Hexagonal Mn6AlBSb from first principles

Mn6AlBSb was derived from Ti6AlBSb (P-6; itself made from Ti6BSi2 by substitution) by replacing Ti by Mn.

Method
Structure relaxed by PBE in the program GPAW. Also run on that structure: r2SCAN (VASP) and all-electron LDA (FLEUR). Relaxed separately: the machine-learned potential PET-OMat-S.

Computing times, on virtual CPUs of a shared server
Method | k-points | One run
PBE (GPAW) | 6×6×10 | 3.4 min on 8 CPUs
LDA (FLEUR) | 6×6×10 | not given
r2SCAN (VASP) | 6×6×10 | not given
PET-OMat-S | n/a | under 1 s on 1 CPU
One run is the wall time to compute the 9-atom cell from scratch, at fixed geometry with those k-points, plus any analysis of its bands, orbitals and charges, which differs between methods.

The density of states is a broadened average over interpolated bands, and can be 20% or more from the value at the Fermi level itself. The formation energy's elemental references include antiferromagnetic fcc Mn. Bulk Mn6AlBSb was computed with parallel spins. At its relaxed geometry under PBE, one antiparallel start ends within 15 meV per magnetic atom, so the true order is left open.

Structure
data_Mn6AlBSb
_symmetry_space_group_name_H-M 'P-6'
_symmetry_Int_Tables_number 174
_cell_length_a 6.595
_cell_length_b 6.595
_cell_length_c 3.006
_cell_angle_alpha 90
_cell_angle_beta 90
_cell_angle_gamma 120
loop_
_atom_site_label
_atom_site_fract_x
_atom_site_fract_y
_atom_site_fract_z
B1 0 0 0
Al1 0.3333 0.6667 0.5
Mn1 0.0009 0.2296 0.5
Mn2 0.0165 0.6538 0
Sb1 0.6667 0.3333 0.5

Stability
At 0 K, PET-OMat-S finds no imaginary vibration in a supercell of 18 atoms.

Properties
Property | Method and value
Formation energy (eV/atom) | PBE gives −0.020, PET-OMat-S gives −0.071
Spin moment per atom (μB) | PBE gives 1.14, r2SCAN gives 2.00, LDA gives 1.00
Volume per atom (Å³) | PBE gives 12.58, PET-OMat-S gives 12.72
Bulk modulus (GPa) | PET-OMat-S gives 105
Density of states at E_F (states/eV per atom) | PBE gives 0.99, r2SCAN gives 0.55, LDA gives 1.14

It has no band gap in PBE, and the states at the Fermi level are mainly Mn d.